Relaxed structures: Ba2HfZrO6

In Ba2HfZrO6, a fraction x of the O atoms was replaced by S. Every composition used one cell of 20 atoms with 12 of these sites, and the atoms and the lattice relaxed.

Ba2HfZrS3O3 (Cmmm), relaxed in PBE (GPAW):
{"group": "Cmmm", "cell": {"a": 8.253, "b": 10.25, "c": 4.824}, "sites": [["Ba", "4e", 0.25, 0.25, 0], ["Hf", "2c", 0, 0.5, 0.5], ["O", "2b", 0, 0.5, 0], ["O", "4h", 0.2495, 0.5, 0.5], ["S", "2a", 0, 0, 0], ["S", "4j", 0, 0.2519, 0.5], ["Zr", "2d", 0, 0, 0.5]]}

Ba2HfZrS6 (P4/mmm), relaxed in PBE (GPAW):
{"group": "P4/mmm", "cell": {"a": 7.112, "c": 5.029}, "sites": [["Ba", "2f", 0, 0.5, 0], ["Hf", "1d", 0.5, 0.5, 0.5], ["S", "1a", 0, 0, 0], ["S", "1c", 0.5, 0.5, 0], ["S", "4k", 0.2507, 0.2507, 0.5], ["Zr", "1b", 0, 0, 0.5]]}
